Relaxed structures: BaHfZn2

In BaHfZn2, one Hf atom in 8 was replaced by Zr or Ta. All runs used one cell of 32 atoms, in which the atoms and the lattice relaxed.

BaHfZn2 (P4/mmm), relaxed in PBEsol:
{"group": "P4/mmm", "cell": {"a": 3.428, "c": 7.684}, "sites": [["Ba", "1b", 0, 0, 0.5], ["Hf", "1a", 0, 0, 0], ["Zn", "2h", 0.5, 0.5, 0.1854]]}

BaHfZn2 (P4/mmm), relaxed in r2SCAN+SOC:
{"group": "P4/mmm", "cell": {"a": 3.471, "c": 7.785}, "sites": [["Ba", "1b", 0, 0, 0.5], ["Hf", "1a", 0, 0, 0], ["Zn", "2h", 0.5, 0.5, 0.1814]]}

Zr substituting for Hf in BaHfZn2 (P4/mmm), 1 in 8, relaxed in PBEsol:
{"group": "I4/mmm", "cell": {"a": 9.714, "c": 15.354}, "sites": [["Ba", "4d", 0, 0.5, 0.25], ["Ba", "4e", 0, 0, 0.2505], ["Ba", "8f", 0.25, 0.25, 0.25], ["Hf", "2b", 0, 0, 0.5], ["Hf", "4c", 0, 0.5, 0], ["Hf", "8h", 0.2494, 0.2494, 0.5], ["Zn", "16n", 0, 0.2507, 0.4073], ["Zn", "16n", 0, 0.2518, 0.0927], ["Zr", "2a", 0, 0, 0]]}

Ta substituting for Hf in BaHfZn2 (P4/mmm), 1 in 8, relaxed in PBEsol:
32
Lattice="0.2039 -0.0001 -9.6657 -9.7922 0 0.2039 4.7941 7.5952 4.7309" pbc="T T T"
Hf -4.928 0.01 -9.458
Ta -0.103 0 -9.517
Hf -2.1 0.009 -7.321
Hf -6.999 0.001 -7.19
Zn 0.355 1.387 -7.172
Zn -4.549 1.399 -7.022
Zn 2.327 6.203 -4.998
Zn -2.523 1.394 -4.895
Zn -2.664 6.246 -4.874
Zn -7.407 1.405 -4.806
Ba -0.003 3.791 -4.756
Hf -0.042 0.01 -4.705
Ba -4.897 3.798 -4.652
Hf -4.955 -0.001 -4.611
Hf -2.214 0 -2.459
Hf -7.129 0.01 -2.364
Ba -2.313 3.8 -2.423
Ba -7.214 3.789 -2.32
Zn 0.251 6.206 -2.299
Zn -4.647 1.398 -2.195
Zn 0.22 1.375 -2.204
Zn -4.649 6.218 -2.23
Zn 2.279 6.211 -0.171
Zn -2.663 1.402 -0.069
Zn -2.62 6.199 -0.069
Zn -7.669 1.359 0.067
Ba -0.102 3.81 0.078
Ba -5.001 3.811 0.179
Ba -2.42 3.815 2.411
Ba -7.311 3.806 2.513
Zn 0.141 6.206 2.544
Zn -4.772 6.23 2.724
